Computed properties of Sr2Ag2Bi2Se3S3 (P-1)

This crystal was derived from SrAgBiSe3 (P21/m) by making a 2 + 2 superlattice of Se and S (010) planes (on the ordered crystal's own axes).

How was it computed?
HSE06: hybrid DFT (VASP), gave the structure
r2SCAN: meta-GGA DFT (VASP), relaxed for itself

Computing times, on virtual CPUs of a shared Intel Xeon server
Method | k-points | One run
HSE06 (VASP) | 2×2×2 | not given
r2SCAN (VASP) | 3×3×2 | not given
r2SCAN+D3(BJ) (GPAW) | 3×3×2 | 31 min on 8 CPUs
PBEsol0 (VASP) | 1×2×1 | not given
G0W0@r2SCAN (VASP) | 2×2×2 | not given
One run is the wall time to compute the 24-atom cell from scratch, at fixed geometry with those k-points, plus any analysis of its bands, orbitals and charges, which differs between methods. Semilocal runs correct the energies, forces and stresses of HSE06 (VASP) for a coarse k-mesh, and a single run's time leaves them out.

Spin-orbit coupling is left out of the properties listed below, though the crystal holds Bi. The formation energy's elemental references include the S8 molecule. The HSE06 k-mesh is coarse, which can put its gap about 0.1 eV off. A review of the runs doubts the band gap from PBEsol0 (VASP), as the k-mesh, or the interpolation on it, may be too coarse.

Where are the atoms?
The crystal is triclinic, P-1 (No. 2), with a = 8.308 Å, b = 8.514 Å, c = 9.115 Å, α = 76.8°, β = 89.9°, γ = 90.0°. Its sites are S 2i (0.376, 0.105, 0.622), 2i (0.624, 0.429, 0.353), 2i (0.376, 0.766, 0.001); Se 2i (0.126, 0.898, 0.383), 2i (0.126, 0.434, 0.336), 2i (0.127, 0.251, 0.994); Sr 2i (0.385, 0.187, 0.263), 2i (0.865, 0.194, 0.253); Ag 2i (0.378, 0.092, 0.910), 2i (0.127, 0.910, 0.085); Bi 2i (0.379, 0.672, 0.341), 2i (0.129, 0.327, 0.657).

What does the calculation predict?
Property | Method and value
Band gap (eV) | HSE06 gives 1.69, r2SCAN gives 1.27
Formation energy (eV/atom) | HSE06 gives −0.923, r2SCAN gives −0.987
Volume per atom (Å³) | HSE06 gives 26.16, r2SCAN gives 26.19

In HSE06 the valence edge is mainly Se p, Ag d and S p. The hybrid PBEsol0 in the program VASP disagrees on the band gap, giving 2.48 eV. Local-orbital LDA in the program SIESTA disagrees on the band gap, giving 0.80 eV.

What is known of its stability?
At 0 K, the machine-learned potential SevenNet-0+D3(BJ) finds no imaginary vibration at the zone centre.